Relaxed structures: RbBr

Films of RbBr with (001) faces were cut to different thicknesses. Each has the bulk's composition, and bare surfaces. The in-plane lattice was held at the bulk's, and all atoms relaxed.

The (001) surface of RbBr (Fm-3m), 6.8 Å film, relaxed in PBEsol (GPAW):
4
Lattice="4.8385 0 0 0 4.8385 0 0 0 16.407" pbc="T T F"
Br 0 0 6.492
Rb 2.419 2.419 6.541
Rb 0 0 9.866
Br 2.419 2.419 9.915

The (001) surface of RbBr (Fm-3m), 10.2 Å film, relaxed in PBEsol (GPAW):
6
Lattice="4.8385 0 0 0 4.8385 0 0 0 19.8139" pbc="T T F"
Br 0 0 6.486
Rb 2.419 2.419 6.521
Rb 0 0 9.907
Br 2.419 2.419 9.907
Br 0 0 13.328
Rb 2.419 2.419 13.293

The (001) surface of RbBr (Fm-3m), 13.6 Å film, relaxed in PBEsol (GPAW):
8
Lattice="4.8385 0 0 0 4.8385 0 0 0 23.2209" pbc="T T F"
Br 0 0 6.474
Rb 2.419 2.419 6.513
Rb 0 0 9.888
Br 2.419 2.419 9.899
Br 0 0 13.322
Rb 2.419 2.419 13.332
Rb 0 0 16.708
Br 2.419 2.419 16.747

The (001) surface of RbBr (Fm-3m), 17.0 Å film, relaxed in PBEsol (GPAW):
10
Lattice="4.8385 0 0 0 4.8385 0 0 0 26.6279" pbc="T T F"
Br 0 0 6.465
Rb 2.419 2.419 6.503
Rb 0 0 9.88
Br 2.419 2.419 9.888
Br 0 0 13.314
Rb 2.419 2.419 13.314
Rb 0 0 16.747
Br 2.419 2.419 16.74
Rb 2.419 2.419 20.125
Br 0 0 20.163
